Relaxed structures: ZrTiNbN3

One point defect at a time was put into ZrTiNbN3: Nb-on-Zr antisite; Zr-on-Nb antisite. The perfect cell has 36 atoms. Its lattice was held, and the atoms relaxed.

A neutral Nb-on-Zr antisite in ZrTiNbN3 (C2/c), 36-atom cell, relaxed in r2SCAN:
36
Lattice="-0.9096 -4.7106 -5.095 -0.9096 4.7106 -5.095 7.1855 0 -5.0788" pbc="T T T"
N 5.766 -0.714 -12.743
N 3.175 0.761 -12.734
N 5.82 2.357 -12.716
Ti 4.025 -0.827 -11.452
Nb 4.025 2.319 -11.452
Zr 1.316 0.788 -11.429
N 4.93 -2.367 -10.167
N 2.283 -0.714 -10.16
N -0.537 0.73 -10.18
N 4.874 0.761 -10.169
N 5 3.965 -10.166
Ti 5.862 -3.891 -8.897
Nb 3.092 -2.293 -8.932
Nb 0.432 -0.899 -8.912
Zr 5.835 -0.806 -8.909
Ti 3.097 0.82 -8.911
Nb 5.867 2.418 -8.876
Zr 3.125 3.905 -8.899
N 1.352 -2.37 -7.615
N 3.959 -0.746 -7.643
N 1.401 0.73 -7.645
N 4.029 2.344 -7.641
Nb -0.483 -2.345 -6.42
Ti 2.217 -0.837 -6.379
Zr -0.452 0.788 -6.395
Zr 4.934 0.801 -6.357
Nb 2.257 2.366 -6.309
Ti -0.444 3.874 -6.35
N 3.139 -2.353 -5.092
N 0.514 -0.748 -5.085
N 3.065 0.735 -5.088
N 0.421 2.341 -5.114
Nb 1.342 -2.351 -3.817
Ti 1.342 0.892 -3.817
N 2.169 -0.748 -2.549
N -0.382 0.735 -2.546

A neutral Nb-on-Zr antisite in ZrTiNbN3 (C2/c), 36-atom cell, relaxed in PBEsol:
36
Lattice="-0.9022 -4.6713 -5.0611 -0.9022 4.6713 -5.0611 7.1375 0 -5.0469" pbc="T T T"
N 5.732 -0.739 -12.651
N 3.166 0.761 -12.646
Ti 4 -0.795 -11.377
Zr 1.308 0.78 -11.366
Nb 4 2.315 -11.377
N 4.895 -2.34 -10.106
N 2.267 -0.739 -10.102
N -0.533 0.73 -10.111
N 4.834 0.761 -10.108
N 2.216 2.333 -10.117
N 4.972 3.925 -10.1
Nb 3.09 -2.292 -8.859
Nb 0.431 -0.838 -8.853
Ti 5.814 -3.878 -8.843
Zr 5.796 -0.791 -8.846
Ti 3.088 0.793 -8.85
Nb 5.812 2.38 -8.833
Zr 3.105 3.88 -8.846
N 1.328 -2.336 -7.586
N 3.93 -0.746 -7.593
N 1.395 0.73 -7.595
N -1.353 2.333 -7.589
N 4.007 2.331 -7.587
Nb -0.462 -2.335 -6.345
Ti 2.206 -0.818 -6.337
Zr -0.446 0.78 -6.341
Zr 4.902 0.788 -6.316
Nb 2.227 2.336 -6.301
Ti -0.442 3.853 -6.309
N 3.04 0.748 -5.062
N 0.436 2.336 -5.059
N 0.519 -0.748 -5.046
Nb 1.333 -2.333 -3.792
Ti 1.333 0.849 -3.792
N 2.148 -0.748 -2.538
N -0.374 0.748 -2.523

A neutral Zr-on-Nb antisite in ZrTiNbN3 (C2/c), 36-atom cell, relaxed in r2SCAN:
36
Lattice="-0.9096 -4.7106 -5.095 -0.9096 4.7106 -5.095 7.1855 0 -5.0788" pbc="T T T"
Ti 4.916 0.779 -13.957
N 5.756 -0.745 -12.73
N 3.196 0.754 -12.727
Zr 1.355 0.795 -11.457
Ti 3.992 -0.811 -11.447
Nb 4.033 2.327 -11.434
N 4.923 -2.362 -10.182
N 2.301 -0.747 -10.177
N -0.531 0.747 -10.183
N 4.851 0.738 -10.183
Nb 3.13 -2.317 -8.907
Zr 0.452 -0.798 -8.93
Zr 5.809 -0.798 -8.883
Ti 3.13 0.839 -8.907
Nb 5.812 2.383 -8.925
Zr 3.13 3.906 -8.907
N 1.338 -2.362 -7.631
N 6.724 -2.354 -7.633
N 3.959 -0.747 -7.637
N 1.41 0.738 -7.631
N 4.033 2.359 -7.634
Zr -0.462 -2.368 -6.367
Ti 2.269 -0.811 -6.367
Zr -0.462 0.824 -6.367
Zr 4.906 0.795 -6.357
Nb 2.228 2.327 -6.379
Ti -0.462 3.88 -6.367
N 3.138 -2.352 -5.085
N 0.504 -0.745 -5.084
N 5.901 -0.737 -5.084
N 3.064 0.754 -5.087
N 0.446 2.357 -5.086
Ti 1.344 0.779 -3.857
Nb 1.359 -2.327 -3.794
N -0.394 0.747 -2.551
N 2.179 -0.737 -2.54

A neutral Zr-on-Nb antisite in ZrTiNbN3 (C2/c), 36-atom cell, relaxed in PBEsol:
36
Lattice="-0.9022 -4.6713 -5.0611 -0.9022 4.6713 -5.0611 7.1375 0 -5.0469" pbc="T T T"
Ti 4.888 0.776 -13.88
N 5.711 -0.741 -12.654
N 3.179 0.756 -12.641
Ti 3.977 -0.795 -11.377
Zr 1.341 0.782 -11.378
Nb 4.001 2.315 -11.37
N 4.882 -2.342 -10.113
N 2.294 -0.752 -10.106
N -0.529 0.742 -10.115
N 4.816 0.748 -10.119
N 2.219 2.337 -10.111
N 4.964 3.923 -10.109
Zr 0.447 -0.786 -8.864
Nb 5.781 2.353 -8.855
Nb 3.111 -2.312 -8.849
Zr 5.775 -0.786 -8.833
Ti 3.111 0.813 -8.849
Zr 3.111 3.883 -8.849
N 1.34 -2.342 -7.584
N 6.682 -2.332 -7.581
N 3.928 -0.752 -7.591
N 1.406 0.748 -7.578
N 4.003 2.337 -7.587
Zr -0.458 -2.341 -6.325
Ti 2.245 -0.795 -6.32
Zr -0.458 0.807 -6.325
Zr 4.881 0.782 -6.319
Nb 2.221 2.315 -6.328
Ti -0.458 3.866 -6.325
N 3.043 0.756 -5.056
N 0.442 2.339 -5.056
N 0.511 -0.741 -5.044
Nb 1.344 -2.318 -3.781
Ti 1.334 0.776 -3.817
N 2.16 -0.749 -2.527
N -0.387 0.742 -2.535
